Relaxed structures: LaYB4C4

In LaYB4C4, every Y atom was replaced by Sc, Nd or Er. Each began in the structure of LaYB4C4, and the atoms and the lattice relaxed within its symmetry.

LaScB4C4 (P4/m), relaxed in PBE (CP2K):
{"group": "P4/m", "cell": {"a": 5.363, "c": 3.683}, "sites": [["B", "4k", 0.1334, 0.3577, 0.5], ["C", "4k", 0.158, 0.6644, 0.5], ["La", "1c", 0.5, 0.5, 0], ["Sc", "1a", 0, 0, 0]]}

LaScB4C4 (P4/m), held on the lattice of LaYB4C4, relaxed in PBEsol (VASP):
{"group": "P4/m", "cell": {"a": 5.364, "c": 3.713}, "sites": [["B", "4k", 0.1333, 0.3586, 0.5], ["C", "4k", 0.159, 0.6644, 0.5], ["La", "1c", 0.5, 0.5, 0], ["Sc", "1a", 0, 0, 0]]}
